Relaxed structures: Cd2YBiO4Br2

The amount of S in Cd2YBiO4Br2 was varied, by putting it in place of one Br atom (2-fold site) in cells of 40 and 20 atoms. In each cell the atoms and the lattice relaxed.

S substituting for Br (2-fold site) in Cd2YBiO4Br2 (Pm), 12.5% S, spin-polarized, relaxed in PBEsol:
40
Lattice="-5.84 0 -8.0413 7.157 0 -7.2203 6.4985 -8.3375 0.4105" pbc="T T T"
O 7.861 -7.295 -13.675
Br 4.384 -5.215 -13.199
Y 2.202 -3.168 -12.166
O 1.51 -1.06 -12.035
Y 8.789 -7.295 -11.706
O 0.569 -3.173 -10.673
Bi -0.199 -1.024 -10.633
O 7.067 -3.08 -10.263
O 7.148 -7.295 -10.249
Bi 6.3 -5.229 -10.223
Br 3.824 -7.295 -9.609
Br 3.822 -3.151 -9.613
S 10.473 -7.295 -9.329
O 0.557 -5.235 -8.697
O 0.731 -1.034 -8.726
Cd 1.456 -7.295 -8.494
Cd 1.441 -3.166 -8.525
O 7.229 -5.219 -8.316
O 7.056 -1.018 -8.287
Cd 8.258 -7.295 -8.152
Cd 7.939 -3.087 -8.114
Cd -0.12 -1.002 -6.674
Cd -0.147 -5.224 -6.571
O 0.666 -3.131 -6.494
Cd 6.378 -5.251 -6.264
O 7.309 -7.295 -6.168
Cd 6.352 -1.029 -6.161
O 7.165 -3.122 -6.084
Br -2.729 -1.061 -6.059
Br 3.77 -5.192 -5.648
Br 3.726 -1.039 -5.568
Y 1.544 -3.085 -4.536
O 0.742 -1.007 -4.472
O 0.851 -5.193 -4.404
Y 8.082 -7.295 -4.162
O 7.241 -5.246 -4.061
Bi -0.953 -0.984 -3.019
O 6.463 -7.295 -2.626
Bi 5.546 -5.269 -2.608
Br 3.164 -3.102 -1.982

S substituting for Br (2-fold site) in Cd2YBiO4Br2 (Pm), 25% S, spin-polarized, relaxed in PBEsol:
20
Lattice="-6.4145 4.156 -0.3912 6.4145 4.156 0.3912 0.672 4.156 -7.6327" pbc="T T T"
Cd -0.106 7.298 -6.632
Cd -0.106 11.404 -6.632
O 0.689 5.195 -6.483
O 0.793 9.351 -6.549
Br -2.714 7.269 -6.017
Br 3.701 7.277 -5.626
Y 1.587 9.351 -4.553
Y 1.552 5.195 -4.494
O 0.774 3.105 -4.425
O 0.774 7.284 -4.425
Bi -0.925 3.079 -2.99
O -0.125 5.195 -3.05
Bi -0.925 7.311 -2.99
O -0.034 9.351 -3.029
Br -3.262 5.195 -2.347
S 3.23 5.195 -2.121
O -0.002 3.14 -1.083
O -0.002 7.25 -1.083
Cd 0.8 1.039 -0.86
Cd 1.021 5.195 -0.94
